Crystal record: BaCaAuSb (F-43m)

The starting structure is a calculated one from the Alexandria database (agm001375493).

VASP relaxed the cell in r2SCAN, with PBE PAW potentials (Ca_sv, Sb, Ba_sv_GW, Au), a 520 eV cutoff, Gaussian smearing of 0.02 eV. A copy was also relaxed with PBEsol (Quantum ESPRESSO).

Computing times, on virtual CPUs of a shared Intel Xeon server
Method | k-points | One run
r2SCAN (VASP) | 6×6×6 | not given
PBEsol (Quantum ESPRESSO) | 6×6×6 | 3.3 min on 1 CPU
SCAN (GPAW) | 6×6×6 | not given
TM (VASP) | 6×6×6 | not given
PBEsol0 (VASP) | 4×4×4 | not given
HSE06 (VASP) | 4×4×4 | not given
One run is the wall time to compute the 4-atom cell from scratch, at fixed geometry with those k-points, plus any analysis of its bands, orbitals and charges, which differs between methods.

Spin-orbit coupling is left out of the gap, though the crystal holds Sb. A mobility here is the drift mobility that phonons alone allow, with no impurities, defects or alloy disorder; a Hall mobility can be 0.6 to 2 times that. It is from the Boltzmann equation at the r2SCAN geometry, with bands fitted to a separate HSE06 run and spin–orbit coupling added. The phonons and couplings are PBEsol's, as the program for them takes no meta-GGA. The phonons are adjusted to match the speeds of sound and zone-centre vibrations of r2SCAN (VASP), and PBEsol's permittivity is lowered by a rule tuned to measured ones. In tests with r2SCAN the mobility was 0.7 to 1.2 times the highest measured one for the purest crystals (Si, Ge, GaAs and InP). Across 33 crystals this ratio was typically 1.3, as it was with PBEsol, and between 0.8 and 5 in four cases out of five. A change of under about 10% can be numerical.

The crystal is cubic (F-43m). Its primitive cell in POSCAR format:
BaCaAuSb
1.0
0 3.9589 3.9589
3.9589 0 3.9589
3.9589 3.9589 0
Ca Sb Ba Au
1 1 1 1
Direct
0.5 0.5 0.5
0.25 0.25 0.25
0 0 0
0.75 0.75 0.75

Band gap (eV): r2SCAN gives 0.78, PBEsol gives 0.43
Formation energy (eV/atom): r2SCAN gives −1.019, PBEsol gives −0.858
Volume per atom (Å³): r2SCAN gives 31.02, PBEsol gives 29.59
Electron mobility at 300 K (mean over directions), in cm²/(V s): r2SCAN gives 353

In r2SCAN the gap is indirect; the valence edge is mainly Sb p and Au s. The hybrid PBEsol0 in the program VASP disagrees on the band gap, giving 1.35 eV.

At 0 K, r2SCAN finds no imaginary vibration at the zone centre, though the machine-learned potential SevenNet-l3i5 finds almost no stiffness against one strain.